Crystal record: Y2BiTe (Fd-3m)

This crystal was derived from Y2BiTe (R-3m) by rearranging the Te and Bi atoms into a pattern of space group Fd-3m.

How was it computed?
r2SCAN: meta-GGA DFT (VASP), gave the structure
PBEsol: plane-wave DFT (VASP), relaxed for itself
SevenNet-0: machine-learned potential, relaxed for itself

Computing times, on virtual CPUs of a shared AMD EPYC server
Method | k-points | One run
r2SCAN (VASP) | 5×5×5 | not given
r2SCAN (GPAW) | 5×5×5 | 28 min on 8 CPUs
PBEsol (VASP) | 5×5×5 | not given
TM (VASP) | 5×5×5 | not given
SevenNet-0 | n/a | under 1 s on 1 CPU
One run is the wall time to compute the 16-atom cell from scratch, at fixed geometry with those k-points, plus any analysis of its bands, orbitals and charges, which differs between methods.

The density of states is a broadened average over interpolated bands, and can be 20% or more from the value at the Fermi level itself. The k-mesh alone can make changes of about 3% in the density of states, so its trend here is hardly resolved.

What does the calculation predict?
Property | r2SCAN | PBEsol | SevenNet-0
Formation energy (eV/atom) | −1.364 | −1.187 | −1.167
Volume per atom (Å³) | 30.49 | 29.26 | 30.51
Bulk modulus (GPa) | n/a | n/a | 56
Density of states within 0.4 eV of E_F (states/eV per atom) | 0.41 | 0.42 | n/a

It has no band gap in r2SCAN, and the states at the Fermi level are mainly Y d.

What is known of its stability?
At 0 K, SevenNet-0 finds it unstable, with imaginary vibration at the zone centre (down to 58i cm⁻¹). In r2SCAN another ordering, of space group P4/mmm, lies 4 meV/atom lower.

Where are the atoms?
The crystal is cubic (Fd-3m). Its primitive cell in extended XYZ format, in Å:
16
Lattice="-0.0195 5.1017 7.215 -4.389 2.5565 -7.2308 -4.4474 -2.5453 7.199" pbc="T T T"
Y -4.388 2.545 -1.806
Y -4.458 -0.006 5.409
Y -6.642 3.835 5.418
Y -2.224 3.853 5.417
Y -4.468 2.568 9
Y -4.398 5.119 1.785
Y -2.214 1.278 1.776
Y -6.632 1.26 1.777
Te -4.399 5.107 -3.618
Te -4.428 2.556 3.597
Te -6.613 1.284 -3.626
Te -6.622 3.835 -0.019
Bi -2.195 1.278 -3.61
Bi -4.389 2.557 -7.226
Bi -4.418 0.006 -0.011
Bi -2.204 3.829 -0.003